Relaxed structures: Ga2AlP3

Biaxial strain was applied to Ga2AlP3 in the (010) plane. Positive strain is tensile. Indices refer to the conventional cell of the ordered crystal (Cm). On the hexagonal axes of the simpler crystal in which Al and Ga aren't told apart, (010) is of the type {11-20}. The atoms and the rest of the lattice relaxed, so that the only stress is the imposed one.

Ga2AlP3 (Cm), relaxed in r2SCAN (VASP):
{"group": "Cm", "cell": {"a": 14.324, "b": 3.849, "c": 9.199, "beta": 105.87}, "sites": [["Al", "2a", 0.1106, 0, 0.2225], ["Al", "2a", 0.444, 0, 0.8888], ["Ga", "2a", 0.0563, 0, 0.6111], ["Ga", "2a", 0.2224, 0.5, 0.9441], ["Ga", "2a", 0.2781, 0.5, 0.5556], ["Ga", "2a", 0.3886, 0, 0.2779], ["P", "2a", 0.0133, 0.5, 0.1532], ["P", "2a", 0.069, 0.5, 0.7641], ["P", "2a", 0.1806, 0, 0.4863], ["P", "2a", 0.2354, 0, 0.0976], ["P", "2a", 0.3469, 0.5, 0.8196], ["P", "2a", 0.4027, 0.5, 0.4311]]}

Ga2AlP3 (Cm), -1% biaxial strain in the (010) plane, relaxed in r2SCAN (VASP):
{"group": "Cm", "cell": {"a": 14.181, "b": 3.872, "c": 9.107, "beta": 105.87}, "sites": [["Al", "2a", 0.1106, 0, 0.2228], ["Al", "2a", 0.444, 0, 0.8892], ["Ga", "2a", 0.0559, 0, 0.6111], ["Ga", "2a", 0.2221, 0.5, 0.944], ["Ga", "2a", 0.2779, 0.5, 0.556], ["Ga", "2a", 0.3884, 0, 0.2778], ["P", "2a", 0.0143, 0.5, 0.1545], ["P", "2a", 0.0685, 0.5, 0.7626], ["P", "2a", 0.1814, 0, 0.4875], ["P", "2a", 0.2349, 0, 0.096], ["P", "2a", 0.3479, 0.5, 0.8208], ["P", "2a", 0.4022, 0.5, 0.4296]]}

Ga2AlP3 (Cm), -1% biaxial strain in the (010) plane, relaxed in PBEsol (VASP):
{"group": "Cm", "cell": {"a": 14.151, "b": 3.867, "c": 9.089, "beta": 105.84}, "sites": [["Al", "2a", 0.1106, 0, 0.223], ["Al", "2a", 0.444, 0, 0.8893], ["Ga", "2a", 0.0559, 0, 0.6111], ["Ga", "2a", 0.2221, 0.5, 0.9439], ["Ga", "2a", 0.2779, 0.5, 0.5558], ["Ga", "2a", 0.3882, 0, 0.2781], ["P", "2a", 0.0141, 0.5, 0.155], ["P", "2a", 0.0687, 0.5, 0.7623], ["P", "2a", 0.1817, 0, 0.4881], ["P", "2a", 0.2351, 0, 0.0955], ["P", "2a", 0.3476, 0.5, 0.8204], ["P", "2a", 0.4022, 0.5, 0.4296]]}

Ga2AlP3 (Cm), +1% biaxial strain in the (010) plane, relaxed in r2SCAN (VASP):
{"group": "Cm", "cell": {"a": 14.468, "b": 3.829, "c": 9.291, "beta": 105.87}, "sites": [["Al", "2a", 0.1109, 0, 0.2223], ["Al", "2a", 0.4442, 0, 0.8886], ["Ga", "2a", 0.0563, 0, 0.611], ["Ga", "2a", 0.2226, 0.5, 0.944], ["Ga", "2a", 0.2781, 0.5, 0.5554], ["Ga", "2a", 0.3889, 0, 0.2778], ["P", "2a", 0.0127, 0.5, 0.1522], ["P", "2a", 0.0694, 0.5, 0.7654], ["P", "2a", 0.1798, 0, 0.4854], ["P", "2a", 0.2359, 0, 0.0988], ["P", "2a", 0.3462, 0.5, 0.8186], ["P", "2a", 0.4031, 0.5, 0.4323]]}

Ga2AlP3 (Cm), +1% biaxial strain in the (010) plane, relaxed in PBEsol (VASP):
{"group": "Cm", "cell": {"a": 14.437, "b": 3.82, "c": 9.273, "beta": 105.84}, "sites": [["Al", "2a", 0.111, 0, 0.2224], ["Al", "2a", 0.4442, 0, 0.8886], ["Ga", "2a", 0.0563, 0, 0.611], ["Ga", "2a", 0.2226, 0.5, 0.9439], ["Ga", "2a", 0.278, 0.5, 0.5553], ["Ga", "2a", 0.3888, 0, 0.2781], ["P", "2a", 0.0123, 0.5, 0.1525], ["P", "2a", 0.0697, 0.5, 0.7653], ["P", "2a", 0.18, 0, 0.4858], ["P", "2a", 0.2362, 0, 0.0985], ["P", "2a", 0.3458, 0.5, 0.8181], ["P", "2a", 0.4031, 0.5, 0.4325]]}

Ga2AlP3 (Cm), +2% biaxial strain in the (010) plane, relaxed in r2SCAN (VASP):
{"group": "Cm", "cell": {"a": 14.611, "b": 3.81, "c": 9.383, "beta": 105.87}, "sites": [["Al", "2a", 0.1111, 0, 0.2223], ["Al", "2a", 0.4444, 0, 0.8886], ["Ga", "2a", 0.0562, 0, 0.6108], ["Ga", "2a", 0.2227, 0.5, 0.9437], ["Ga", "2a", 0.2781, 0.5, 0.5556], ["Ga", "2a", 0.389, 0, 0.2775], ["P", "2a", 0.0122, 0.5, 0.1515], ["P", "2a", 0.0697, 0.5, 0.7663], ["P", "2a", 0.1792, 0, 0.4848], ["P", "2a", 0.2363, 0, 0.0997], ["P", "2a", 0.3457, 0.5, 0.818], ["P", "2a", 0.4032, 0.5, 0.4332]]}

Ga2AlP3 (Cm), +2% biaxial strain in the (010) plane, relaxed in PBEsol (VASP):
{"group": "Cm", "cell": {"a": 14.58, "b": 3.801, "c": 9.365, "beta": 105.84}, "sites": [["Al", "2a", 0.1111, 0, 0.2222], ["Al", "2a", 0.4443, 0, 0.8884], ["Ga", "2a", 0.0565, 0, 0.6109], ["Ga", "2a", 0.2228, 0.5, 0.9438], ["Ga", "2a", 0.2781, 0.5, 0.5552], ["Ga", "2a", 0.389, 0, 0.278], ["P", "2a", 0.0117, 0.5, 0.1516], ["P", "2a", 0.0701, 0.5, 0.7664], ["P", "2a", 0.1793, 0, 0.4849], ["P", "2a", 0.2366, 0, 0.0997], ["P", "2a", 0.3452, 0.5, 0.8173], ["P", "2a", 0.4034, 0.5, 0.4336]]}

Ga2AlP3 (Cm), +2% biaxial strain in the (010) plane, other dimensions held, relaxed in r2SCAN (VASP):
{"group": "Cm", "cell": {"a": 14.611, "b": 3.849, "c": 9.383, "beta": 105.87}, "sites": [["Al", "2a", 0.111, 0, 0.2224], ["Al", "2a", 0.4442, 0, 0.8887], ["Ga", "2a", 0.0562, 0, 0.6109], ["Ga", "2a", 0.2226, 0.5, 0.9439], ["Ga", "2a", 0.278, 0.5, 0.5556], ["Ga", "2a", 0.3889, 0, 0.2777], ["P", "2a", 0.0127, 0.5, 0.152], ["P", "2a", 0.0695, 0.5, 0.7656], ["P", "2a", 0.1797, 0, 0.4852], ["P", "2a", 0.236, 0, 0.099], ["P", "2a", 0.3462, 0.5, 0.8185], ["P", "2a", 0.403, 0.5, 0.4324]]}

Ga2AlP3 (Cm), +2% biaxial strain in the (010) plane, other dimensions held, relaxed in PBEsol (VASP):
{"group": "Cm", "cell": {"a": 14.58, "b": 3.842, "c": 9.365, "beta": 105.84}, "sites": [["Al", "2a", 0.111, 0, 0.2223], ["Al", "2a", 0.4442, 0, 0.8885], ["Ga", "2a", 0.0563, 0, 0.611], ["Ga", "2a", 0.2226, 0.5, 0.9439], ["Ga", "2a", 0.278, 0.5, 0.5554], ["Ga", "2a", 0.3889, 0, 0.2781], ["P", "2a", 0.0123, 0.5, 0.1523], ["P", "2a", 0.0698, 0.5, 0.7655], ["P", "2a", 0.1798, 0, 0.4855], ["P", "2a", 0.2363, 0, 0.0988], ["P", "2a", 0.3458, 0.5, 0.818], ["P", "2a", 0.4031, 0.5, 0.4327]]}
